Trigonal CuAlTe2 from first principles

CuAlTe2 was modelled from LiAlTe2 (R-3m; itself made from CdO by substitution) by replacing Li by Cu.

The geometry is from PBE (VASP, 520 eV cutoff) under symmetry constraints. Values from the machine-learned potential SevenNet-l3i5 follow a separate relaxation.

Computing times, on virtual CPUs of a shared server
Method | k-points | One run
PBE (VASP) | 10×10×10 | 2.6 min on 1 CPU
SevenNet-l3i5 | n/a | under 1 s on 1 CPU
One run is the wall time to compute the 4-atom cell from scratch, at fixed geometry with those k-points, plus any analysis of its bands, orbitals and charges, which differs between methods.

The density of states is a broadened average over interpolated bands, and can be 20% or more from the value at the Fermi level itself. The Fermi velocity is from interpolated bands, which at times puts it 10 to 20% too low.

Property | Method and value
Formation energy (eV/atom) | PBE gives −0.142, SevenNet-l3i5 gives −0.149
Volume per atom (Å³) | PBE gives 22.76, SevenNet-l3i5 gives 22.42
Bulk modulus (GPa) | SevenNet-l3i5 gives 59
Density of states at E_F (states/eV per atom) | PBE gives 0.47
Highest phonon at Γ (cm⁻¹) | SevenNet-l3i5 gives 238
Mean Fermi velocity (10⁵ m/s) | PBE gives 5.6

It has no band gap in PBE.

A sample of this composition has been made, with a cell that fits I-42d (quoted by Xiong et al., 2025).

At 0 K, local-orbital PBE in the program CP2K finds no imaginary vibration at the zone centre.

{"space_group": "R-3m (No. 166, hexagonal axes)", "abc_angstrom": [4.016, 4.016, 19.557], "angles": [90, 90, 120], "sites": [["Cu", "3b", 0, 0, 0.5], ["Al", "3a", 0, 0, 0], ["Te", "6c", 0, 0, 0.2485]]}